Relaxed structures: Sr3Ti2O7

In Sr3Ti2O7, every Sr atom was replaced by Ca or Ba. Each began in the structure of Sr3Ti2O7, and the atoms and the lattice relaxed within its symmetry.

Ca3Ti2O7 (I4/mmm), unstable to distortion according to a learned potential, relaxed in r2SCAN (VASP):
{"group": "I4/mmm", "cell": {"a": 3.847, "c": 19.539}, "sites": [["Ca", "2a", 0, 0, 0], ["Ca", "4e", 0, 0, 0.1851], ["O", "2b", 0, 0, 0.5], ["O", "4e", 0, 0, 0.3006], ["O", "8g", 0, 0.5, 0.0985], ["Ti", "4e", 0, 0, 0.3995]]}

Ca3Ti2O7 (I4/mmm), held on the lattice of Sr3Ti2O7, relaxed in PBEsol (VASP):
{"group": "I4/mmm", "cell": {"a": 3.89, "c": 20.254}, "sites": [["Ca", "2a", 0, 0, 0], ["Ca", "4e", 0, 0, 0.1855], ["O", "2b", 0, 0, 0.5], ["O", "4e", 0, 0, 0.3025], ["O", "8g", 0, 0.5, 0.099], ["Ti", "4e", 0, 0, 0.3997]]}

Ca3Ti2O7 (I4/mmm), held on the lattice of Sr3Ti2O7, relaxed in r2SCAN (VASP):
{"group": "I4/mmm", "cell": {"a": 3.908, "c": 20.384}, "sites": [["Ca", "2a", 0, 0, 0], ["Ca", "4e", 0, 0, 0.1854], ["O", "2b", 0, 0, 0.5], ["O", "4e", 0, 0, 0.3031], ["O", "8g", 0, 0.5, 0.0987], ["Ti", "4e", 0, 0, 0.4001]]}
